Sn3CO8 (P3m1)

Sn3CO8 was built from SiO2 (P63/mmc) by replacing 75% of the Si by Ge in an ordered pattern, then replacing Ge by Sn, then replacing Si by C.

VASP relaxed the cell in PBE, with PBE PAW potentials (C, O, Sn_d), a 520 eV cutoff, Gaussian smearing of 0.02 eV. That geometry also served for the hybrid HSE06@PBE (GPAW) and r2SCAN (VASP). A copy was also relaxed with the machine-learned potential MACE-MPA-0.

Computing times, on virtual CPUs of a shared server
Method | k-points | One run
PBE (VASP) | 5×5×3 | not given
r2SCAN (VASP) | 5×5×3 | not given
HSE06@PBE (GPAW) | 3×3×2 | 2.8 min on 6 CPUs
MACE-MPA-0 | n/a | under 1 s on 1 CPU
One run is the wall time to compute the 12-atom cell from scratch, at fixed geometry with those k-points, plus any analysis of its bands, orbitals and charges, which differs between methods.

A machine-learned potential finds that this structure, once disturbed, distorts and gains at least 266 meV per atom. The formation energy's elemental references include diamond-cubic C.

Band gap (eV): PBE gives 0.14, HSE06@PBE gives 1.75, r2SCAN gives 0.51
Formation energy (eV/atom): PBE gives −0.958, MACE-MPA-0 gives −1.123
Volume per atom (Å³): PBE gives 23.23, MACE-MPA-0 gives 23.07

The PBE gap is so narrow that the bands may be crossed or inverted.

At 0 K, MACE-MPA-0 finds it unstable, with imaginary vibration at the zone centre (down to 185i cm⁻¹).

The crystal is trigonal (P3m1). Its primitive cell in fractional coordinates:
a, b, c = 5.838, 5.838, 9.442 Å; α, β, γ = 90°, 90°, 120°
O 0.0731 0.5365 0.0012
O 0.5081 0.0162 0.4799
O 0.5081 0.4919 0.4799
O 0.4635 0.5365 0.0012
O 0.6667 0.3333 0.7903
O 0.3333 0.6667 0.2054
O 0.9838 0.4919 0.4799
O 0.4635 0.9269 0.0012
Sn 0.6667 0.3333 0.9963
Sn 0.3333 0.6667 0.4114
Sn 0.6667 0.3333 0.5895
C 0.3333 0.6667 0.0637

Sn has 4 O at 1.88 to 2.06 Å; C has 4 O at 1.34 to 1.44 Å.